Hf2Zr2TaNb3Sn4 (C2)

Hf2Zr2TaNb3Sn4 was modelled from HfZrNb2Sn2 (I4mm) by replacing 25% of the Nb by Ta in an ordered pattern.

Method
r2SCAN: meta-GGA DFT, gave the structure
PBEsol: plane-wave DFT, relaxed for itself
PET-OMat-S: machine-learned potential, relaxed for itself

Computing times, on virtual CPUs of a shared AMD EPYC server
Method | k-points | One run
r2SCAN | 6×5×6 | 2.8 min on 2 CPUs
PBEsol | 6×5×6 | 2.9 min on 1 CPU
r2SCAN+D3(BJ)-ATM | 6×5×6 | 2.9 min on 1 CPU
PET-OMat-S | n/a | under 1 s on 1 CPU
One run is the wall time to compute the 12-atom cell from scratch, at fixed geometry with those k-points, plus any analysis of its bands, orbitals and charges, which differs between methods.

The density of states is a broadened average over interpolated bands, and can be 20% or more from the value at the Fermi level itself.

Structure
The crystal is monoclinic (C2). Its primitive cell in extended XYZ format, in Å:
12
Lattice="4.0456 4.0594 0 4.0493 -4.0631 0 -2.0228 -2.0297 -7.6847" pbc="T T T"
Zr 2.024 2.03 -2.429
Zr 2.024 -2.031 -2.429
Ta 2.024 -0.001 -5.068
Nb 2.026 -4.062 -5.066
Nb 0.001 -2.031 -5.066
Nb 4.048 -2.032 -5.067
Sn 4.049 -0.002 -7.18
Sn 4.048 -4.063 -7.18
Sn 4.046 -0.002 -2.935
Sn 0.001 0 -2.935
Hf 2.023 2.026 -7.665
Hf 2.025 -2.028 -7.665

Properties
Property | Method and value
Formation energy (eV/atom) | r2SCAN gives −0.394, PBEsol gives −0.389, PET-OMat-S gives −0.332
Volume per atom (Å³) | r2SCAN gives 21.05, PBEsol gives 20.50, PET-OMat-S gives 21.29
Bulk modulus (GPa) | PET-OMat-S gives 125
Density of states within 0.4 eV of E_F (states/eV per atom) | r2SCAN gives 0.54, PBEsol gives 0.58

It has no band gap in r2SCAN.

Stability
At 0 K, r2SCAN finds a vibration that is very soft or unstable.